Relaxed structures: TiC

In TiC, a fraction x of the Ti atoms was replaced by V. Every composition used one cell of 8 atoms with 4 of these sites, and the atoms and the lattice relaxed.

Ti3VC4 (Pm-3m), relaxed in r2SCAN (VASP):
{"group": "Pm-3m", "cell": {"a": 4.284}, "sites": [["C", "1b", 0.5, 0.5, 0.5], ["C", "3d", 0, 0, 0.5], ["Ti", "3c", 0, 0.5, 0.5], ["V", "1a", 0, 0, 0]]}

Ti3VC4 (Pm-3m), relaxed in r2SCAN-L (VASP):
{"group": "Pm-3m", "cell": {"a": 4.286}, "sites": [["C", "1b", 0.5, 0.5, 0.5], ["C", "3d", 0, 0, 0.5], ["Ti", "3c", 0, 0.5, 0.5], ["V", "1a", 0, 0, 0]]}

TiVC2 (P4/mmm), relaxed in r2SCAN (VASP):
{"group": "P4/mmm", "cell": {"a": 3.004, "c": 4.216}, "sites": [["C", "1b", 0, 0, 0.5], ["C", "1c", 0.5, 0.5, 0], ["Ti", "1a", 0, 0, 0], ["V", "1d", 0.5, 0.5, 0.5]]}

TiVC2 (P4/mmm), relaxed in LDA (Quantum ESPRESSO):
{"group": "P4/mmm", "cell": {"a": 2.955, "c": 4.158}, "sites": [["C", "1b", 0, 0, 0.5], ["C", "1c", 0.5, 0.5, 0], ["Ti", "1a", 0, 0, 0], ["V", "1d", 0.5, 0.5, 0.5]]}

TiVC2 (P4/mmm), relaxed in r2SCAN-L (VASP):
{"group": "P4/mmm", "cell": {"a": 3.006, "c": 4.222}, "sites": [["C", "1b", 0, 0, 0.5], ["C", "1c", 0.5, 0.5, 0], ["Ti", "1a", 0, 0, 0], ["V", "1d", 0.5, 0.5, 0.5]]}

TiV3C4 (Pm-3m), relaxed in PBEsol (VASP):
{"group": "Pm-3m", "cell": {"a": 4.16}, "sites": [["C", "1b", 0.5, 0.5, 0.5], ["C", "3d", 0, 0, 0.5], ["Ti", "1a", 0, 0, 0], ["V", "3c", 0, 0.5, 0.5]]}

TiV3C4 (Pm-3m), relaxed in r2SCAN-L (VASP):
{"group": "Pm-3m", "cell": {"a": 4.199}, "sites": [["C", "1b", 0.5, 0.5, 0.5], ["C", "3d", 0, 0, 0.5], ["Ti", "1a", 0, 0, 0], ["V", "3c", 0, 0.5, 0.5]]}

VC (Fm-3m), relaxed in r2SCAN-L (VASP):
{"group": "Fm-3m", "cell": {"a": 4.158}, "sites": [["C", "4b", 0, 0, 0.5], ["V", "4a", 0, 0, 0]]}
